Computed properties of Co3Pt5 (Pmm2)

Co3Pt5 was derived from Co3Ni5 (Pmm2) by replacing Ni by Pt.

Method
We optimised the atoms and lattice with plane-wave r2SCAN in our DFT code, keeping the symmetry. We then ran MS0 (VASP) on the result. For comparison we relaxed it with PBEsol (our DFT code) and the machine-learned potential SevenNet-0.

Computing times, on virtual CPUs of a shared Intel Xeon server
Method | k-points | One run
r2SCAN (our DFT code) | 16×10×5 | 3.9 min on 6 CPUs
r2SCAN (VASP) | 16×10×5 | not given
PBEsol (our DFT code) | 16×10×5 | 2.5 min on 4 CPUs
r2SCAN (our DFT code, second run) | 16×10×5 | 4.1 min on 2 CPUs
MS0 (VASP) | 16×10×5 | not given
HSE06 (our DFT code) | 13×8×4 | 4.3 min on 16 CPUs
SevenNet-0 | n/a | under 1 s on 1 CPU
PBEsol+DMFT (w2dynamics) | 14×8×4 | not given
One run is the wall time to compute the 8-atom cell from scratch, at fixed geometry with those k-points, plus any analysis of its bands, orbitals and charges, which differs between methods. DMFT's k-points and times are for primitive cells, which can have fewer atoms, and one run covers its bands and all the iterations of its loop.

r2SCAN tends to overstate a metal's moments. MS0 is the first meta-GGA “made simple”. The density of states is a broadened average over interpolated bands, and can be 20% or more from the value at the Fermi level itself. The spins were started parallel, and another order may lie lower.

Structure
The crystal is orthorhombic (Pmm2). Its primitive cell in JSON:
{"lattice_angstrom": [[2.7167, 0.0, 0.0], [0.0, 4.3671, 0.0], [0.0, 0.0, 9.3973]], "species": ["Co", "Co", "Co", "Pt", "Pt", "Pt", "Pt", "Pt"], "fractional": [[0.0, 0.0, 0.0178], [0.0, 0.5, 0.16], [0.5, 0.0, 0.236], [0.0, 0.0, 0.4839], [0.0, 0.5, 0.6596], [0.5, 0.0, 0.7633], [0.5, 0.5, 0.39], [0.5, 0.5, 0.9334]]}

Properties
Formation energy (eV/atom): r2SCAN gives −0.030, PBEsol gives 0.023, SevenNet-0 gives 0.037
Spin moment per atom (μB): r2SCAN gives 0.98, PBEsol gives 0.90, MS0 gives 0.87
Volume per atom (Å³): r2SCAN gives 13.94, PBEsol gives 13.62, SevenNet-0 gives 14.32
Bulk modulus (GPa): SevenNet-0 gives 205
Density of states at E_F (states/eV per atom): r2SCAN gives 0.87, PBEsol gives 1.11, MS0 gives 0.87

It has no band gap in r2SCAN, and the states at the Fermi level are mainly Pt d and Co d. Dynamical mean-field theory (PBEsol+DMFT in w2dynamics; U = 7.3 eV and J = 0.88 eV on Co d) describes the paramagnet at 600 K. Such results depend on U and J. The paramagnet is a metal whose quasiparticles are damped, so its mass enhancement is rough. It has a mass enhancement of 2.8 and unscreened d moments of up to 1.4 μB.

Stability
At 0 K, SevenNet-0 finds no imaginary vibration in a supercell of 64 atoms.